Relaxed structures: AgAuO

One point defect at a time was put into AgAuO: O vacancy; Ag-on-Au antisite; Au-on-Ag antisite. The perfect cell has 24 atoms. Its lattice was held, and the atoms relaxed.

A neutral O vacancy in AgAuO (Cmme), 24-atom cell, relaxed in PBEsol:
{"group": "Fmm2", "cell": {"a": 12.714, "b": 15.215, "c": 8.489}, "sites": [["Ag", "8c", 0, 0.0907, 0.3822], ["Ag", "8c", 0, 0.134, 0.8721], ["Ag", "16e", 0.2475, 0.1239, 0.8768], ["Au", "8d", 0.104, 0, 0.1463], ["Au", "8d", 0.1294, 0, 0.6383], ["Au", "16e", 0.1253, 0.2402, 0.6073], ["O", "4a", 0, 0, 0.7772], ["O", "8b", 0.25, 0.25, 0.2526], ["O", "8c", 0, 0.2314, 0.4634], ["O", "8d", 0.2403, 0, 0.0044]]}

A neutral Ag-on-Au antisite in AgAuO (Cmme), 24-atom cell, relaxed in PBEsol:
{"group": "C2/m", "cell": {"a": 8.489, "b": 15.215, "c": 7.644, "beta": 123.73}, "sites": [["Ag", "2d", 0, 0.5, 0.5], ["Ag", "8j", 0.1201, 0.1259, 0.2472], ["Ag", "8j", 0.127, 0.3756, 0.2497], ["Au", "2c", 0, 0, 0.5], ["Au", "4e", 0.25, 0.25, 0], ["Au", "4h", 0, 0.2516, 0.5], ["Au", "4i", 0.2493, 0.5, 0.9993], ["O", "4i", 0.018, 0, 0.25], ["O", "4i", 0.0187, 0.5, 0.2455], ["O", "8j", 0.2325, 0.2498, 0.2501]]}

A neutral Au-on-Ag antisite in AgAuO (Cmme), 24-atom cell, relaxed in PBEsol:
{"group": "C2/m", "cell": {"a": 8.489, "b": 12.714, "c": 8.711, "beta": 119.16}, "sites": [["Ag", "2d", 0, 0.5, 0.5], ["Ag", "4e", 0.25, 0.25, 0], ["Ag", "4h", 0, 0.2466, 0.5], ["Ag", "4i", 0.2297, 0, 0.9822], ["Au", "2c", 0, 0, 0.5], ["Au", "8j", 0.1283, 0.3731, 0.2568], ["Au", "8j", 0.1307, 0.1244, 0.2447], ["O", "4i", 0.2253, 0.5, 0.7564], ["O", "4i", 0.2278, 0, 0.7359], ["O", "8j", 0.0146, 0.2473, 0.7514]]}
